Relaxed structures: AgZn3InS5

In AgZn3InS5, one S atom in 20 (site 5 of 10) was replaced by Cl or Te. All runs used one cell of 40 atoms, in which the atoms and the lattice relaxed.

AgZn3InS5 (P1), relaxed in HSE06:
40
Lattice="-6.4519 6.8278 0.0064 -6.4637 -6.83 -0.0048 0.0025 -3.4066 9.8701" pbc="T T T"
S -7.35 -4.411 0.108
Zn -9.694 2.327 0.062
Zn -3.236 2.329 0.061
S -7.344 2.418 0.114
S -4.109 -3.455 2.026
In -9.694 -1.109 1.953
In -3.236 -1.107 1.952
S -4.103 3.374 2.031
Zn -6.517 -3.419 2.061
S -7.228 -1.186 2.123
S -0.77 -1.185 2.122
Zn -6.511 3.41 2.067
S -7.327 -4.585 3.935
S -10.577 0.097 3.894
S -4.119 0.098 3.894
S -7.321 2.244 3.941
Zn -6.484 -6.796 3.984
Zn -9.699 -4.561 4
Zn -3.242 -4.559 3.999
Zn -6.478 0.033 3.99
Zn -6.431 -3.47 5.839
Zn -6.425 3.359 5.845
S -7.138 -8.029 5.878
S -10.567 -3.57 5.896
S -4.109 -3.569 5.895
S -7.132 -1.201 5.884
Ag -9.689 -1.186 5.951
Ag -3.231 -1.185 5.951
S -7.352 -4.499 7.741
S -7.346 2.33 7.746
Zn -9.704 -4.532 7.818
Zn -3.246 -4.531 7.817
In -6.47 -6.788 7.907
In -6.464 0.041 7.912
S -4.004 -6.748 8.055
S -3.998 0.081 8.061
S -10.356 -3.329 9.769
S -3.898 -3.328 9.768
Ag -12.905 -3.399 9.86
Ag -6.447 -3.398 9.859

AgZn3InS5 (P1), relaxed in r2SCAN+D3(BJ)-ATM:
40
Lattice="-6.4023 6.7573 0.0076 -6.4174 -6.7627 -0.0058 0.0015 -3.3707 9.7795" pbc="T T T"
S -7.303 -4.374 0.126
Zn -9.619 2.304 0.068
Zn -3.21 2.307 0.067
S -7.296 2.386 0.133
In -9.621 -1.102 1.931
In -3.211 -1.099 1.93
S -4.088 -3.441 2.012
S -4.081 3.319 2.019
Zn -6.464 -3.391 2.051
S -7.157 -1.176 2.103
S -0.747 -1.173 2.102
Zn -6.457 3.369 2.058
Zn -6.435 -6.726 3.946
S -7.283 -4.544 3.9
S -10.504 0.096 3.875
S -4.094 0.099 3.874
S -7.275 2.216 3.907
Zn -9.628 -4.518 3.964
Zn -3.218 -4.516 3.963
Zn -6.427 0.034 3.953
S -7.092 -7.957 5.809
S -10.498 -3.533 5.836
S -4.088 -3.53 5.835
Zn -6.388 -3.437 5.775
S -7.084 -1.197 5.816
Zn -6.38 3.323 5.781
Ag -9.61 -1.176 5.907
Ag -3.2 -1.173 5.906
Zn -9.632 -4.479 7.737
Zn -3.222 -4.476 7.736
S -7.307 -4.433 7.663
S -7.3 2.327 7.67
In -6.423 -6.721 7.836
In -6.415 0.039 7.843
S -3.96 -6.674 7.985
S -3.952 0.086 7.991
S -10.284 -3.286 9.659
S -3.874 -3.283 9.658
Ag -12.802 -3.37 9.766
Ag -6.392 -3.368 9.765

AgZn3InS5 (P1), relaxed in HSE12s:
40
Lattice="-6.4498 6.8297 0.0068 -6.4617 -6.8319 -0.0051 0.0024 -3.4072 9.8727" pbc="T T T"
S -7.347 -4.404 0.103
Zn -9.691 2.327 0.062
Zn -3.235 2.328 0.061
S -7.341 2.427 0.109
S -4.104 -3.45 2.026
In -9.69 -1.11 1.953
In -3.234 -1.109 1.952
S -4.098 3.381 2.032
Zn -6.513 -3.419 2.06
S -7.231 -1.188 2.128
S -0.775 -1.187 2.128
Zn -6.508 3.412 2.066
S -7.323 -4.585 3.935
S -10.573 0.098 3.885
S -4.117 0.099 3.885
S -7.317 2.246 3.941
Zn -6.482 -6.798 3.986
Zn -9.696 -4.561 3.999
Zn -3.24 -4.56 3.998
Zn -6.476 0.033 3.992
Zn -6.43 -3.469 5.841
Zn -6.424 3.361 5.847
S -7.13 -8.029 5.885
S -10.564 -3.577 5.898
S -4.108 -3.576 5.897
S -7.124 -1.198 5.891
Ag -9.69 -1.186 5.951
Ag -3.234 -1.185 5.95
S -7.349 -4.507 7.74
S -7.343 2.324 7.746
Zn -9.701 -4.534 7.823
Zn -3.245 -4.533 7.822
In -6.468 -6.79 7.908
In -6.462 0.041 7.914
S -4.009 -6.749 8.061
S -4.003 0.082 8.067
S -10.347 -3.332 9.777
S -3.891 -3.331 9.776
Ag -6.455 -10.228 9.856
Ag -6.449 -3.397 9.862

Cl substituting for S (site 5 of 10) in AgZn3InS5 (P1), 1 in 20, spin-polarized, relaxed in HSE06:
40
Lattice="-6.4407 6.8791 -0.0471 -6.4638 -6.892 0.0177 0.0234 -3.4901 9.9392" pbc="T T T"
Ag -6.754 -0.015 0.032
Zn -3.198 2.583 -0.016
S -7.354 -4.47 0.104
Ag -0.012 -0.024 0.055
Zn -9.683 2.328 0.073
S -7.323 2.464 0.096
In -3.238 -1.208 1.919
In -9.69 -1.143 1.979
S -4.055 3.374 2.023
S -4.139 -3.658 2.096
Zn -6.506 -3.53 2.101
Zn -6.469 3.424 2.078
S -7.206 -1.266 2.161
S -0.685 -1.231 2.19
S -4.101 0.079 3.926
S -7.282 2.213 3.937
Zn -9.677 -4.666 4.047
S -7.308 -4.686 3.986
Zn -3.22 -4.685 4.013
S -10.514 0.015 3.968
Zn -6.434 -0.003 4.019
Zn -6.438 -6.903 4.057
Zn -6.401 3.345 5.846
S -10.54 -3.603 5.919
S -4.08 -3.624 5.875
Zn -6.408 -3.54 5.867
S -7.094 -1.256 5.924
Ag -3.21 -1.225 5.939
S -7.112 -8.145 5.958
Ag -9.646 -1.233 6.051
Zn -3.192 -4.685 7.686
Zn -9.681 -4.563 7.84
S -7.315 -4.597 7.772
S -7.319 2.306 7.771
In -6.441 -0.003 7.947
In -6.456 -6.899 7.977
S -3.971 0.121 8.03
S -3.99 -6.815 8.197
Cl -3.996 -3.106 9.444
S -10.312 -3.43 9.841

Cl substituting for S (site 5 of 10) in AgZn3InS5 (P1), 1 in 20, spin-polarized, relaxed in PBEsol:
40
Lattice="-6.3761 6.7771 -0.0331 -6.3955 -6.7866 0.0163 0.0147 -3.4271 9.8014" pbc="T T T"
Ag -6.667 -0.024 0.036
Zn -3.163 2.538 0.007
Ag -6.368 6.756 0.003
S -7.277 -4.441 0.127
Zn -9.572 2.287 0.075
S -7.242 2.391 0.125
In -3.224 -1.164 1.906
In -9.586 -1.114 1.955
S -4.034 3.299 2.015
S -4.105 -3.605 2.051
Zn -6.439 -3.477 2.076
S -7.096 -1.235 2.125
S -0.67 -1.193 2.123
Zn -6.411 3.377 2.064
S -7.244 -4.609 3.938
S -4.075 0.092 3.929
S -7.226 2.19 3.897
Zn -6.376 -6.788 3.986
Zn -9.582 -4.575 4.003
Zn -3.195 -4.591 3.959
S -10.419 0.032 3.954
Zn -6.381 0.01 3.976
S -7.071 -8.028 5.839
S -10.435 -3.514 5.849
Zn -6.348 -3.477 5.785
S -4.044 -3.526 5.799
S -7.064 -1.242 5.827
Zn -6.34 3.3 5.77
Ag -3.167 -1.19 5.867
Ag -9.554 -1.191 5.973
Zn -3.157 -4.612 7.569
Zn -9.58 -4.488 7.733
S -7.246 -4.486 7.681
S -7.249 2.316 7.688
In -6.377 0.006 7.844
In -6.398 -6.796 7.864
S -3.905 0.103 7.907
S -3.928 -6.721 8.061
Cl -3.96 -3.101 9.377
S -10.246 -3.358 9.679

Cl substituting for S (site 5 of 10) in AgZn3InS5 (P1), 1 in 20, spin-polarized, relaxed in r2SCAN:
40
Lattice="-6.4097 6.8384 -0.0516 -6.434 -6.8524 0.0209 0.0242 -3.4756 9.8885" pbc="T T T"
Ag -6.71 -0.03 0.047
Zn -3.184 2.579 -0.018
Ag -6.418 6.804 0.012
S -7.326 -4.457 0.122
Zn -9.634 2.315 0.078
S -7.29 2.441 0.109
In -3.229 -1.199 1.869
In -9.644 -1.14 1.962
S -4.047 3.333 2.014
S -4.124 -3.65 2.094
Zn -6.471 -3.524 2.099
Zn -6.44 3.394 2.074
S -7.154 -1.271 2.159
S -0.674 -1.231 2.189
S -4.08 0.069 3.901
S -7.252 2.189 3.917
Zn -6.408 -6.864 4.044
S -7.281 -4.668 3.97
Zn -3.203 -4.664 3.994
Zn -9.634 -4.649 4.024
S -10.469 0.01 3.96
Zn -6.396 -0.006 3.998
S -4.064 -3.605 5.839
Zn -6.376 -3.525 5.828
Zn -6.372 3.318 5.807
S -7.083 -8.111 5.918
S -10.494 -3.584 5.88
S -7.059 -1.259 5.881
Ag -3.193 -1.22 5.908
Ag -9.595 -1.223 6.038
Zn -3.177 -4.654 7.641
S -7.282 -4.554 7.728
S -7.29 2.308 7.727
Zn -9.629 -4.525 7.788
In -6.427 -6.864 7.942
In -6.404 -0.003 7.909
S -3.933 0.132 7.982
S -3.958 -6.769 8.172
Cl -4.004 -3.069 9.362
S -10.268 -3.403 9.77

Cl substituting for S (site 5 of 10) in AgZn3InS5 (P1), 1 in 20, spin-polarized, relaxed in r2SCAN+D3(BJ)-ATM:
40
Lattice="-6.3826 6.81 -0.0514 -6.4099 -6.8269 0.0205 0.0235 -3.4617 9.8442" pbc="T T T"
Zn -3.168 2.567 -0.016
Ag -6.391 6.773 0.014
S -7.297 -4.446 0.124
Ag -6.678 -0.036 0.052
Zn -9.591 2.301 0.079
S -7.256 2.426 0.11
In -3.22 -1.192 1.845
In -9.607 -1.139 1.954
S -4.03 3.315 2.005
S -4.106 -3.633 2.084
Zn -6.444 -3.514 2.091
Zn -6.412 3.379 2.067
S -7.124 -1.271 2.152
S -0.677 -1.225 2.181
S -10.427 0.008 3.947
S -4.061 0.065 3.875
S -7.222 2.178 3.9
Zn -6.385 -6.837 4.027
S -7.254 -4.652 3.953
Zn -9.596 -4.633 4.002
Zn -3.187 -4.647 3.977
Zn -6.37 -0.009 3.982
S -10.453 -3.567 5.849
S -4.048 -3.589 5.811
Zn -6.352 -3.51 5.8
Zn -6.346 3.304 5.78
S -7.059 -8.083 5.89
S -7.035 -1.257 5.854
Ag -3.182 -1.215 5.88
Ag -9.558 -1.217 6.017
Zn -3.166 -4.635 7.608
S -7.252 -4.533 7.693
S -7.261 2.302 7.693
Zn -9.59 -4.505 7.751
In -6.405 -6.839 7.908
In -6.379 -0.004 7.874
S -3.912 0.129 7.946
S -3.942 -6.742 8.14
Cl -4.001 -3.053 9.313
S -10.23 -3.392 9.725

Cl substituting for S (site 5 of 10) in AgZn3InS5 (P1), 1 in 20, spin-polarized, relaxed in HSE12s:
40
Lattice="-6.4355 6.8893 -0.0482 -6.4594 -6.903 0.0188 0.0233 -3.4971 9.937" pbc="T T T"
Ag -6.742 -0.012 0.03
S -7.346 -4.47 0.099
Ag -0.015 -0.023 0.06
Zn -9.679 2.331 0.076
S -7.318 2.474 0.087
In -3.236 -1.217 1.917
In -9.68 -1.148 1.978
S -4.05 3.384 2.021
S -4.13 -3.655 2.101
Zn -6.498 -3.533 2.1
Zn -6.466 3.428 2.075
S -7.204 -1.271 2.164
S -0.693 -1.239 2.201
S -4.094 0.073 3.91
S -7.272 2.214 3.936
Zn -9.671 -4.679 4.044
S -7.303 -4.693 3.984
Zn -3.216 -4.698 4.013
S -10.508 0.01 3.954
Zn -6.427 -0.005 4.017
Zn -6.437 -6.914 4.061
Zn -6.397 3.35 5.846
S -10.532 -3.619 5.919
S -4.077 -3.64 5.874
Zn -6.403 -3.546 5.866
S -7.081 -1.259 5.926
Ag -3.213 -1.232 5.938
S -7.101 -8.159 5.964
Ag -9.643 -1.239 6.048
Zn -3.195 -4.688 7.697
Zn -9.675 -4.572 7.842
S -7.31 -4.612 7.766
S -7.314 2.301 7.767
In -6.437 -0.001 7.943
In -6.449 -6.908 7.974
S -3.976 0.128 8.029
S -3.992 -6.825 8.202
Cl -3.996 -3.098 9.43
S -10.295 -3.439 9.847
Zn -3.174 -0.91 9.915

Te substituting for S (site 5 of 10) in AgZn3InS5 (P1), 1 in 20, relaxed in HSE06:
40
Lattice="-6.4734 6.8808 0.02 -6.49 -6.8875 -0.011 -0.0042 -3.42 9.9278" pbc="T T T"
Ag -6.756 0.008 0.017
S -7.327 -4.409 0.108
Zn -9.759 2.365 0.064
S -7.408 2.494 0.125
Zn -3.176 2.545 0.1
S -4.123 -3.509 2.049
In -9.764 -1.089 1.996
Zn -6.532 -3.43 2.089
In -3.213 -1.169 2.095
Zn -6.523 3.436 2.093
S -4.11 3.441 2.087
S -7.296 -1.206 2.196
S -0.739 -1.2 2.171
Zn -6.504 -6.852 4.029
Zn -9.722 -4.615 4.03
S -7.346 -4.629 3.952
Zn -3.242 -4.616 3.982
Zn -6.485 0.034 4.036
S -10.616 0.103 3.952
S -4.12 0.092 3.998
S -7.332 2.255 3.964
S -7.169 -8.098 5.921
S -10.604 -3.581 5.902
S -4.113 -3.603 5.861
Zn -6.447 -3.508 5.864
S -7.123 -1.221 5.941
Zn -6.437 3.393 5.868
Ag -9.673 -1.228 5.954
Ag -3.239 -1.218 6.063
Zn -3.195 -4.694 7.678
S -7.415 -4.541 7.746
Zn -9.774 -4.516 7.848
S -7.333 2.333 7.771
In -6.494 -6.821 7.932
S -4.023 -6.864 8.034
In -6.467 0.034 7.971
S -4.002 0.154 8.112
S -10.414 -3.331 9.844
Te -4.027 -3.318 9.762
Ag -0.044 -3.413 9.918

Te substituting for S (site 5 of 10) in AgZn3InS5 (P1), 1 in 20, relaxed in PBEsol:
40
Lattice="-6.399 6.7842 0.0186 -6.4145 -6.79 -0.0094 -0.0042 -3.3737 9.7967" pbc="T T T"
Ag -6.686 0.006 0.022
S -7.24 -4.386 0.132
Zn -9.652 2.334 0.06
S -7.332 2.427 0.148
Zn -3.132 2.511 0.1
S -4.088 -3.489 2.021
In -9.655 -1.072 1.972
Zn -6.455 -3.391 2.071
S -7.185 -1.186 2.149
In -3.172 -1.152 2.069
S -0.694 -1.175 2.117
Zn -6.446 3.381 2.072
S -4.073 3.363 2.063
S -7.27 -4.57 3.91
Zn -3.206 -4.548 3.933
S -10.495 0.102 3.948
S -7.257 2.218 3.92
Zn -6.426 -6.756 3.973
Zn -9.612 -4.548 3.979
Zn -6.408 0.035 3.977
S -4.076 0.092 3.991
S -7.115 -7.995 5.82
S -10.484 -3.503 5.82
Zn -6.372 -3.459 5.784
S -4.063 -3.523 5.785
S -7.065 -1.214 5.837
Zn -6.365 3.347 5.786
Ag -9.547 -1.207 5.875
Ag -3.194 -1.196 5.982
Zn -3.148 -4.63 7.565
Zn -9.665 -4.441 7.736
S -7.337 -4.44 7.66
S -7.245 2.335 7.686
In -6.42 -6.724 7.831
S -3.947 -6.779 7.905
In -6.386 0.029 7.87
S -3.919 0.146 7.983
Te -4.001 -3.269 9.608
S -10.328 -3.276 9.686
Ag -0.034 -3.369 9.788

Te substituting for S (site 5 of 10) in AgZn3InS5 (P1), 1 in 20, relaxed in r2SCAN:
40
Lattice="-6.4452 6.8412 0.0229 -6.4658 -6.8517 -0.0129 -0.0061 -3.3977 9.8785" pbc="T T T"
Ag -6.746 0.003 0.021
S -7.303 -4.389 0.126
Zn -9.721 2.356 0.068
S -7.387 2.482 0.147
Zn -3.159 2.53 0.107
S -4.119 -3.506 2.037
In -9.725 -1.087 1.985
Zn -6.506 -3.42 2.09
In -3.199 -1.165 2.084
Zn -6.493 3.411 2.096
S -4.101 3.406 2.081
S -7.252 -1.207 2.197
S -0.716 -1.194 2.163
S -7.33 -4.612 3.936
S -10.579 0.104 3.947
S -7.312 2.234 3.949
Zn -6.478 -6.813 4.007
Zn -9.688 -4.592 4.01
Zn -3.233 -4.593 3.958
Zn -6.454 0.036 4.017
S -4.108 0.098 3.994
S -4.101 -3.585 5.824
Zn -6.422 -3.492 5.823
Zn -6.413 3.373 5.83
S -7.144 -8.062 5.874
S -10.572 -3.562 5.867
Ag -9.618 -1.225 5.926
S -7.087 -1.221 5.899
Ag -3.225 -1.212 6.047
Zn -3.182 -4.665 7.631
S -7.395 -4.498 7.696
S -7.309 2.337 7.724
Zn -9.736 -4.477 7.799
In -6.471 -6.782 7.892
In -6.437 0.035 7.938
S -3.994 -6.823 7.992
S -3.967 0.17 8.081
Te -4.02 -3.295 9.701
S -10.374 -3.3 9.775
Ag -0.039 -3.394 9.863

Te substituting for S (site 5 of 10) in AgZn3InS5 (P1), 1 in 20, relaxed in r2SCAN+D3(BJ)-ATM:
40
Lattice="-6.4232 6.8151 0.0251 -6.4433 -6.8251 -0.0137 -0.007 -3.3823 9.8386" pbc="T T T"
Ag -6.725 0.003 0.022
S -7.275 -4.375 0.128
Zn -9.688 2.345 0.071
Zn -3.146 2.52 0.11
S -7.361 2.473 0.15
S -4.105 -3.495 2.032
In -9.694 -1.083 1.977
Zn -6.481 -3.406 2.083
In -3.187 -1.159 2.076
S -0.713 -1.188 2.15
Zn -6.467 3.398 2.089
S -4.086 3.39 2.078
S -7.228 -1.201 2.187
S -7.304 -4.595 3.919
Zn -3.218 -4.574 3.943
S -10.542 0.105 3.935
S -7.288 2.226 3.933
Zn -6.456 -6.786 3.99
Zn -9.652 -4.574 3.994
Zn -6.432 0.038 4.002
S -4.094 0.098 3.982
S -4.091 -3.565 5.799
S -10.538 -3.542 5.84
Zn -6.402 -3.475 5.798
Zn -6.395 3.364 5.806
S -7.124 -8.029 5.851
Ag -9.585 -1.218 5.901
S -7.066 -1.215 5.878
Ag -3.214 -1.205 6.024
Zn -3.17 -4.646 7.596
S -7.37 -4.476 7.666
S -7.283 2.332 7.698
Zn -9.704 -4.455 7.768
In -6.449 -6.754 7.862
In -6.413 0.035 7.91
S -3.978 -6.797 7.956
S -3.951 0.169 8.05
S -10.344 -3.285 9.735
Te -4.012 -3.278 9.655
Ag -0.041 -3.379 9.823

Te substituting for S (site 5 of 10) in AgZn3InS5 (P1), 1 in 20, relaxed in HSE12s:
40
Lattice="-6.4724 6.886 0.0216 -6.4871 -6.8909 -0.0121 -0.0041 -3.4202 9.9308" pbc="T T T"
Ag -6.757 0.009 0.016
S -7.322 -4.4 0.103
Zn -9.755 2.367 0.066
S -7.402 2.507 0.121
Zn -3.176 2.547 0.101
In -9.76 -1.089 1.998
S -4.12 -3.505 2.05
Zn -6.53 -3.43 2.09
In -3.212 -1.171 2.098
Zn -6.52 3.44 2.094
S -4.106 3.452 2.088
S -7.3 -1.208 2.203
S -0.746 -1.204 2.178
S -10.612 0.106 3.943
Zn -6.502 -6.855 4.03
Zn -9.719 -4.616 4.029
S -7.343 -4.631 3.952
Zn -3.241 -4.618 3.981
Zn -6.483 0.035 4.039
S -4.118 0.094 3.99
S -7.33 2.256 3.965
S -7.159 -8.098 5.928
S -10.602 -3.587 5.903
S -4.114 -3.61 5.861
Zn -6.447 -3.506 5.864
S -7.114 -1.215 5.949
Zn -6.437 3.399 5.87
Ag -9.674 -1.226 5.955
Ag -3.242 -1.217 6.064
Zn -3.195 -4.696 7.68
S -7.41 -4.551 7.742
S -7.331 2.328 7.768
In -6.49 -6.823 7.933
Zn -9.771 -4.518 7.852
S -4.027 -6.864 8.042
In -6.464 0.038 7.974
S -4.008 0.157 8.121
Te -4.021 -3.322 9.771
Ag -0.047 -3.412 9.92
S -10.402 -3.333 9.853
